Trigonal Cd4S3Te from first principles

Cd4S3Te was derived from Ge4S3Te (R-3m; itself made from Pb4S3Se by substitution) by replacing Ge by Cd.

We optimised the atoms and lattice with plane-wave r2SCAN in our DFT code, keeping the symmetry. For comparison we relaxed it with PBEsol (our DFT code) and the machine-learned potential PET-OMAD-S.

Computing times, on virtual CPUs of a shared Intel Xeon (Granite Rapids) server
Method | k-points | One run
r2SCAN (our DFT code) | 10×10×10 | 3 min on 2 CPUs
r2SCAN (VASP) | 10×10×10 | not given
PBEsol (our DFT code) | 10×10×10 | 3.7 min on 1 CPU
r2SCAN+rVV10 (VASP) | 10×10×10 | not given
PET-OMAD-S | n/a | under 1 s on 1 CPU
One run is the wall time to compute the 8-atom cell from scratch, at fixed geometry with those k-points, plus any analysis of its bands, orbitals and charges, which differs between methods.

The formation energy's elemental references include the S8 molecule. The density of states is a broadened average over interpolated bands, and can be 20% or more from the value at the Fermi level itself.

The crystal is trigonal (R-3m). Its primitive cell in fractional coordinates:
a, b, c = 3.954, 3.954, 13.27 Å; α, β, γ = 90°, 98.57°, 120°
S 0.491 0.2455 0.7365
S 0 0.5 0.5
S 0.509 0.7545 0.2635
Cd 0.7448 0.8724 0.6172
Cd 0.2552 0.1276 0.3828
Cd 0.7649 0.3824 0.1473
Cd 0.2351 0.6176 0.8527
Te 0 0 0

Property | Method and value
Formation energy (eV/atom) | r2SCAN gives −0.620, PBEsol gives −0.459, PET-OMAD-S gives −0.449
Volume per atom (Å³) | r2SCAN gives 22.12, PBEsol gives 21.39, PET-OMAD-S gives 21.39
Bulk modulus (GPa) | PET-OMAD-S gives 71
Density of states at E_F (states/eV per atom) | r2SCAN gives 0.13, PBEsol gives 0.16
Highest phonon at Γ (cm⁻¹) | PBEsol gives 251, PET-OMAD-S gives 249

It has no band gap in r2SCAN, and the states at the Fermi level are mainly Te p and Cd s.

At 0 K, PBEsol finds no imaginary vibration at the zone centre.